Relaxed structures: Sc3RuPd2

Films of Sc3RuPd2 were cut with (110) or (101) faces. Each has the bulk's composition, and bare surfaces. Indices refer to the conventional cell of the ordered crystal (P4/mmm). On the cubic axes of the simpler crystal in which Ru and Pd aren't told apart, (110) is of the type {110} and (101) is of the type {310}. The in-plane lattice was held at the bulk's, and all atoms relaxed.

The (110) surface of Sc3RuPd2 (P4/mmm), 9.1 Å film, relaxed in r2SCAN (VASP):
24
Lattice="9.8648 0 0 0 4.5969 0 0 0 19.8237" pbc="T T F"
Sc 0 2.298 6.423
Sc 3.389 2.298 6.475
Sc 6.476 2.298 6.475
Pd 1.625 0 6.645
Ru 4.932 0 6.647
Pd 8.24 0 6.645
Pd 1.633 2.298 8.718
Pd 8.231 2.298 8.718
Sc 0 0 8.777
Sc 3.388 0 8.774
Sc 6.476 0 8.774
Ru 4.932 2.298 8.75
Sc 0 2.298 11.047
Pd 1.633 0 11.106
Ru 4.932 0 11.074
Pd 8.231 0 11.106
Sc 3.388 2.298 11.05
Sc 6.476 2.298 11.05
Pd 1.625 2.298 13.178
Ru 4.932 2.298 13.176
Pd 8.24 2.298 13.178
Sc 3.389 0 13.348
Sc 6.476 0 13.348
Sc 0 0 13.401

The (110) surface of Sc3RuPd2 (P4/mmm), 9.1 Å film, relaxed in PBEsol (VASP):
24
Lattice="9.7895 0 0 0 4.549 0 0 0 19.8237" pbc="T T F"
Sc 0 2.275 6.443
Sc 3.367 2.275 6.493
Sc 6.423 2.275 6.493
Pd 1.616 0 6.674
Ru 4.895 0 6.69
Pd 8.173 0 6.674
Pd 1.622 2.275 8.715
Pd 8.168 2.275 8.715
Sc 0 0 8.789
Sc 3.36 0 8.786
Sc 6.429 0 8.786
Ru 4.895 2.275 8.753
Sc 0 2.275 11.034
Sc 3.36 2.275 11.037
Sc 6.429 2.275 11.037
Pd 1.622 0 11.109
Ru 4.895 0 11.07
Pd 8.168 0 11.109
Ru 4.895 2.275 13.134
Pd 1.616 2.275 13.15
Pd 8.173 2.275 13.15
Sc 3.367 0 13.33
Sc 6.423 0 13.33
Sc 0 0 13.381

The (101) surface of Sc3RuPd2 (P4/mmm), 9.2 Å film, relaxed in r2SCAN (VASP):
18
Lattice="10.3865 0 0 0 3.2505 0 0 0 21.2152" pbc="T T F"
Sc 5.867 0 6.571
Pd 1.136 1.625 6.655
Sc 9.483 0 7.406
Ru 4.277 1.625 7.647
Pd 7.387 1.625 8.394
Sc 2.273 0 8.529
Pd 0.001 1.625 9.473
Sc 5.19 0 9.642
Sc 8.362 0 10.608
Ru 3.169 1.625 10.608
Sc 1.148 0 11.574
Pd 6.337 1.625 11.742
Sc 4.065 0 12.686
Pd 9.337 1.625 12.822
Ru 2.06 1.625 13.568
Sc 7.241 0 13.81
Sc 0.471 0 14.644
Pd 5.201 1.625 14.56

The (101) surface of Sc3RuPd2 (P4/mmm), 9.2 Å film, relaxed in PBEsol (VASP):
18
Lattice="10.3044 0 0 0 3.2167 0 0 0 21.2152" pbc="T T F"
Sc 5.818 0 6.6
Pd 1.142 1.608 6.701
Sc 9.407 0 7.421
Ru 4.242 1.608 7.675
Pd 7.32 1.608 8.422
Sc 2.25 0 8.56
Pd 10.296 1.608 9.475
Sc 5.158 0 9.648
Sc 8.296 0 10.608
Ru 3.144 1.608 10.608
Sc 1.13 0 11.567
Pd 6.296 1.608 11.74
Sc 4.037 0 12.655
Pd 9.272 1.608 12.793
Ru 2.046 1.608 13.54
Sc 7.185 0 13.794
Pd 5.146 1.608 14.514
Sc 0.47 0 14.615
